Relaxed structures: Cd7Se5Te2

In Cd7Se5Te2, every Cd atom was replaced by Mg, Hg or Pb. Each began in the structure of Cd7Se5Te2, and the atoms and the lattice relaxed within its symmetry.

Cd7Se5Te2 (R3m), relaxed in PBEsol (VASP):
{"group": "R3m", "cell": {"a": 4.39, "c": 75.209}, "sites": [["Cd", "3a", 0, 0, 0.1428], ["Cd", "3a", 0, 0, 0.2865], ["Cd", "3a", 0, 0, 0.4303], ["Cd", "3a", 0, 0, 0.574], ["Cd", "3a", 0, 0, 0.7118], ["Cd", "3a", 0, 0, 0.8555], ["Cd", "3a", 0, 0, 0.9991], ["Se", "3a", 0, 0, 0.0342], ["Se", "3a", 0, 0, 0.1779], ["Se", "3a", 0, 0, 0.3216], ["Se", "3a", 0, 0, 0.4653], ["Se", "3a", 0, 0, 0.609], ["Te", "3a", 0, 0, 0.7491], ["Te", "3a", 0, 0, 0.8928]]}

Mg7Se5Te2 (R3m), relaxed in PBEsol (VASP):
{"group": "R3m", "cell": {"a": 4.295, "c": 73.837}, "sites": [["Mg", "3a", 0, 0, 0.1429], ["Mg", "3a", 0, 0, 0.2868], ["Mg", "3a", 0, 0, 0.4307], ["Mg", "3a", 0, 0, 0.5746], ["Mg", "3a", 0, 0, 0.7112], ["Mg", "3a", 0, 0, 0.8551], ["Mg", "3a", 0, 0, 0.999], ["Se", "3a", 0, 0, 0.0338], ["Se", "3a", 0, 0, 0.1777], ["Se", "3a", 0, 0, 0.3216], ["Se", "3a", 0, 0, 0.4655], ["Se", "3a", 0, 0, 0.6094], ["Te", "3a", 0, 0, 0.7488], ["Te", "3a", 0, 0, 0.8927]]}

Hg7Se5Te2 (R3m), relaxed in PBEsol (VASP):
{"group": "R3m", "cell": {"a": 4.422, "c": 75.839}, "sites": [["Hg", "3a", 0, 0, 0.1427], ["Hg", "3a", 0, 0, 0.2864], ["Hg", "3a", 0, 0, 0.4303], ["Hg", "3a", 0, 0, 0.5739], ["Hg", "3a", 0, 0, 0.7121], ["Hg", "3a", 0, 0, 0.8558], ["Hg", "3a", 0, 0, 0.9991], ["Se", "3a", 0, 0, 0.0343], ["Se", "3a", 0, 0, 0.1779], ["Se", "3a", 0, 0, 0.3215], ["Se", "3a", 0, 0, 0.4651], ["Se", "3a", 0, 0, 0.6087], ["Te", "3a", 0, 0, 0.7492], ["Te", "3a", 0, 0, 0.8929]]}

Pb7Se5Te2 (R3m), unstable to distortion according to a learned potential, relaxed in PBEsol (VASP):
{"group": "R3m", "cell": {"a": 4.266, "c": 102.353}, "sites": [["Pb", "3a", 0, 0, 0.0009], ["Pb", "3a", 0, 0, 0.1444], ["Pb", "3a", 0, 0, 0.2879], ["Pb", "3a", 0, 0, 0.4313], ["Pb", "3a", 0, 0, 0.5748], ["Pb", "3a", 0, 0, 0.7138], ["Pb", "3a", 0, 0, 0.8573], ["Se", "3a", 0, 0, 0.0331], ["Se", "3a", 0, 0, 0.1766], ["Se", "3a", 0, 0, 0.3201], ["Se", "3a", 0, 0, 0.4636], ["Se", "3a", 0, 0, 0.6072], ["Te", "3a", 0, 0, 0.7478], ["Te", "3a", 0, 0, 0.8913]]}

Hg7Se5Te2 (R3m), held on the lattice of Cd7Se5Te2, relaxed in r2SCAN (VASP):
{"group": "R3m", "cell": {"a": 4.427, "c": 75.852}, "sites": [["Hg", "3a", 0, 0, 0.1427], ["Hg", "3a", 0, 0, 0.2864], ["Hg", "3a", 0, 0, 0.4303], ["Hg", "3a", 0, 0, 0.574], ["Hg", "3a", 0, 0, 0.712], ["Hg", "3a", 0, 0, 0.8557], ["Hg", "3a", 0, 0, 0.9991], ["Se", "3a", 0, 0, 0.0343], ["Se", "3a", 0, 0, 0.1779], ["Se", "3a", 0, 0, 0.3216], ["Se", "3a", 0, 0, 0.4652], ["Se", "3a", 0, 0, 0.6088], ["Te", "3a", 0, 0, 0.7492], ["Te", "3a", 0, 0, 0.8929]]}

Hg7Se5Te2 (R3m), held on the lattice of Cd7Se5Te2, relaxed in PBEsol (VASP):
{"group": "R3m", "cell": {"a": 4.39, "c": 75.209}, "sites": [["Hg", "3a", 0, 0, 0.0009], ["Hg", "3a", 0, 0, 0.1443], ["Hg", "3a", 0, 0, 0.288], ["Hg", "3a", 0, 0, 0.426], ["Hg", "3a", 0, 0, 0.5697], ["Hg", "3a", 0, 0, 0.7136], ["Hg", "3a", 0, 0, 0.8573], ["Se", "3a", 0, 0, 0.3912], ["Se", "3a", 0, 0, 0.5348], ["Se", "3a", 0, 0, 0.6784], ["Se", "3a", 0, 0, 0.8221], ["Se", "3a", 0, 0, 0.9657], ["Te", "3a", 0, 0, 0.1072], ["Te", "3a", 0, 0, 0.2508]]}
